Relaxed structures: Ti5Pd3Si8

In Ti5Pd3Si8, one Pd atom in 6 (site 1 of 3) was replaced by Ni or Au. All runs used one cell of 32 atoms, in which the atoms and the lattice relaxed.

Ni substituting for Pd (site 1 of 3) in Ti5Pd3Si8 (Pm), 1 in 6, relaxed in PBEsol (VASP):
32
Lattice="-6.2941 3.7226 -0.2585 6.2941 3.7226 0.2585 -0.3882 3.7226 -9.7722" pbc="T T T"
Si -3.76 5.608 -9.287
Ni -5.201 7.445 -9.051
Si 2.534 5.56 -9.028
Pd 0.931 7.445 -9.038
Si -0.391 5.535 -8.096
Ti -2.256 7.445 -8.114
Si -0.391 9.356 -8.096
Ti 4.016 7.445 -7.861
Ti -4.462 5.585 -6.837
Si 0.048 3.723 -6.623
Ti 1.833 5.583 -6.579
Si 0.021 7.445 -6.631
Si -3.126 7.445 -5.781
Ti -1.337 5.581 -5.602
Si 3.169 7.445 -5.52
Ti 4.957 5.586 -5.344
Si -3.745 5.582 -4.344
Ti 0.712 3.723 -4.198
Ti 0.709 7.445 -4.2
Si 2.549 5.586 -4.086
Pd -2.278 3.723 -3.375
Pd 4.011 3.723 -3.133
Si -0.628 1.85 -3.029
Si -0.628 5.596 -3.029
Ti 1.872 1.842 -1.694
Ti 1.872 5.603 -1.694
Si 0.157 3.723 -1.608
Si 0.169 7.445 -1.535
Si -2.804 3.723 -0.941
Si 3.548 3.723 -0.699
Pd -1.009 1.87 -0.522
Pd -1.009 5.576 -0.522

Au substituting for Pd (site 1 of 3) in Ti5Pd3Si8 (Pm), 1 in 6, relaxed in PBEsol (VASP):
32
Lattice="-6.4079 3.6974 -0.2193 6.4079 3.6974 0.2193 -0.3321 3.6974 -9.8444" pbc="T T T"
Si -3.673 5.532 -9.425
Au -5.429 7.395 -9.298
Si 2.734 5.56 -9.206
Pd 1.003 7.395 -9.024
Ti -2.309 7.395 -8.133
Si -0.483 5.56 -8.034
Si -0.483 9.229 -8.034
Ti 4.08 7.395 -7.907
Ti -4.545 5.56 -6.911
Ti 1.863 5.533 -6.692
Si 0.006 3.697 -6.597
Si 0.045 7.395 -6.625
Si -3.195 7.395 -5.798
Ti -1.383 5.552 -5.592
Si 3.195 7.395 -5.586
Ti 5.024 5.54 -5.372
Si -3.835 5.547 -4.377
Ti 0.719 3.697 -4.215
Si 2.573 5.545 -4.158
Ti 0.708 7.395 -4.228
Pd -2.324 3.697 -3.429
Pd 4.094 3.697 -3.193
Si -0.652 1.866 -3.008
Si -0.652 5.528 -3.008
Ti -4.379 5.522 -1.955
Ti 2.029 5.57 -1.736
Si 0.234 7.395 -1.665
Si 0.3 3.697 -1.6
Si -2.601 3.697 -0.985
Si 3.746 3.697 -0.758
Pd -0.862 1.853 -0.481
Pd -0.862 5.541 -0.481
